Relaxed structures: Ba2CuO2Cl

Biaxial strain was applied to Ba2CuO2Cl in the (0001) plane. Positive strain is tensile. The atoms and the rest of the lattice relaxed, so that the only stress is the imposed one.

Ba2CuO2Cl (R-3m), -2% biaxial strain in the (0001) plane, relaxed in PBEsol (VASP):
{"group": "R-3m", "cell": {"a": 4.148, "c": 28.704}, "sites": [["Ba", "6c", 0, 0, 0.2554], ["Cl", "3a", 0, 0, 0], ["Cu", "3b", 0, 0, 0.5], ["O", "6c", 0, 0, 0.4376]]}

Ba2CuO2Cl (R-3m), -1% biaxial strain in the (0001) plane, relaxed in PBEsol (VASP):
{"group": "R-3m", "cell": {"a": 4.19, "c": 28.413}, "sites": [["Ba", "6c", 0, 0, 0.2552], ["Cl", "3a", 0, 0, 0], ["Cu", "3b", 0, 0, 0.5], ["O", "6c", 0, 0, 0.437]]}

Ba2CuO2Cl (R-3m), +1% biaxial strain in the (0001) plane, relaxed in PBEsol (VASP):
{"group": "R-3m", "cell": {"a": 4.275, "c": 27.835}, "sites": [["Ba", "6c", 0, 0, 0.255], ["Cl", "3a", 0, 0, 0], ["Cu", "3b", 0, 0, 0.5], ["O", "6c", 0, 0, 0.4357]]}

Ba2CuO2Cl (R-3m), +2% biaxial strain in the (0001) plane, relaxed in PBEsol (VASP):
{"group": "R-3m", "cell": {"a": 4.317, "c": 27.554}, "sites": [["Ba", "6c", 0, 0, 0.255], ["Cl", "3a", 0, 0, 0], ["Cu", "3b", 0, 0, 0.5], ["O", "6c", 0, 0, 0.435]]}

Ba2CuO2Cl (R-3m), +2% biaxial strain in the (0001) plane, other dimensions held, relaxed in PBEsol (VASP):
{"group": "R-3m", "cell": {"a": 4.317, "c": 28.121}, "sites": [["Ba", "6c", 0, 0, 0.2544], ["Cl", "3a", 0, 0, 0], ["Cu", "3b", 0, 0, 0.5], ["O", "6c", 0, 0, 0.4362]]}
